Tetragonal AlGa4N5 from first principles

This crystal was derived from ScIn4N5 (I4/m; itself made from InN by substitution) by replacing In by Ga, then replacing Sc by Al.

The geometry is from r2SCAN (our DFT code, 500 eV cutoff) under symmetry constraints. Single-point runs followed with the hybrid HSE06 (VASP) and RPA@r2SCAN (VASP). Values from PBEsol (our DFT code) follow a separate relaxation.

Computing times, on virtual CPUs of a shared Intel Xeon server
Method | k-points | One run
r2SCAN (our DFT code) | 7×7×7 | 96 s on 1 CPU
PBEsol (our DFT code) | 7×7×7 | 72 s on 1 CPU
OFR2 (VASP) | 7×7×7 | not given
HSE06 (VASP) | 4×4×4 | not given
RPA@r2SCAN (VASP) | n/a | not given
One run is the wall time to compute the 10-atom cell from scratch, at fixed geometry with those k-points, plus any analysis of its bands, orbitals and charges, which differs between methods. The RPA's time for a cell covers about twenty starts of its program, on the primitive cell and several k-meshes, which count as one run.

The RPA's numerical error is about 5 meV per atom in a crystal with a clear gap and 15 in one without, or at times three times that, so it doesn't resolve smaller differences.

The crystal is tetragonal (I4/m). Its primitive cell in POSCAR format:
AlGa4N5
1.0
-3.3092 3.3092 2.0905
3.3092 -3.3092 2.0905
3.3092 3.3092 -2.0905
N Al Ga
5 1 4
Direct
0.7056 0.904 0.6097
0.2944 0.096 0.3903
0.904 0.2944 0.1984
0.5 0.5 0
0.096 0.7056 0.8016
0 0 0
0.7996 0.5986 0.3982
0.4014 0.7996 0.2009
0.5986 0.2004 0.7991
0.2004 0.4014 0.6018

Al has 6 N at 2.05 to 2.09 Å; Ga has 6 N at 2.09 to 2.13 Å.

At 0 K, r2SCAN finds no imaginary vibration at the zone centre.

Property | Method and value
Band gap (eV) | r2SCAN gives 1.72, HSE06 gives 2.47, PBEsol gives 1.08
Formation energy (eV/atom) | r2SCAN gives −0.419, PBEsol gives −0.385, RPA@r2SCAN gives −0.402
Volume per atom (Å³) | r2SCAN gives 9.16, PBEsol gives 9.18
Mean static permittivity | r2SCAN gives 41.0, PBEsol gives 43.1
Bulk modulus (GPa) | PBEsol gives 239
Harmonic-mean hole mass (m_e) | r2SCAN gives 0.58, PBEsol gives 0.57

In r2SCAN the gap is indirect; the valence edge is mainly N p; the conduction edge is mainly Ga s.